Computed properties of W3S4TeSe (Imm2)

W3S4TeSe was modelled from W3S4Se2 (P-6m2) by replacing 50% of the Se by Te in an ordered pattern.

The geometry is from rev-vdW-DF2 (VASP, 450 eV cutoff) under symmetry constraints. Single-point runs followed with the hybrid HSE06+D3(BJ) (VASP).

Computing times, on virtual CPUs of a shared AMD EPYC server
Method | k-points | One run
rev-vdW-DF2 (VASP) | 6×6×6 | 3.1 min on 16 CPUs
r2SCAN+D3(BJ) (VASP) | 6×6×6 | 5.9 min on 8 CPUs
HSE06+D3(BJ) (VASP) | 4×4×4 | 3.3 h on 16 CPUs
One run is the wall time to compute the 18-atom cell from scratch, at fixed geometry with those k-points, plus any analysis of its bands, orbitals and charges, which differs between methods.

A machine-learned potential finds that this structure, once disturbed, distorts and gains at least 7 meV per atom. Spin-orbit coupling is left out of the properties listed below, though the crystal holds Te and W. The formation energy's elemental references include the S8 molecule.

Method | Band gap (eV) | Formation energy (eV/atom) | Volume per atom (Å³)
rev-vdW-DF2 | 0.28 | −0.699 | 20.19
HSE06+D3(BJ) | 0.62 | n/a | n/a

The tight-binding model GFN1-xTB disagrees on the band gap, giving 0.03 eV.

{"space_group": "Imm2 (No. 44)", "abc_angstrom": [3.246, 39.925, 5.609], "angles": [90, 90, 90], "sites": [["S", "4d", 0, 0.3767, 0.0015], ["S", "4d", 0, 0.1232, 0.9998], ["S", "4d", 0, 0.4546, 0.0005], ["S", "4d", 0, 0.0454, 0.0009], ["Te", "4d", 0, 0.2991, 0.6647], ["Se", "4d", 0, 0.2075, 0.6662], ["W", "4d", 0, 0.2501, 0.9987], ["W", "4d", 0, 0.4157, 0.6673], ["W", "4d", 0, 0.0842, 0.667]]}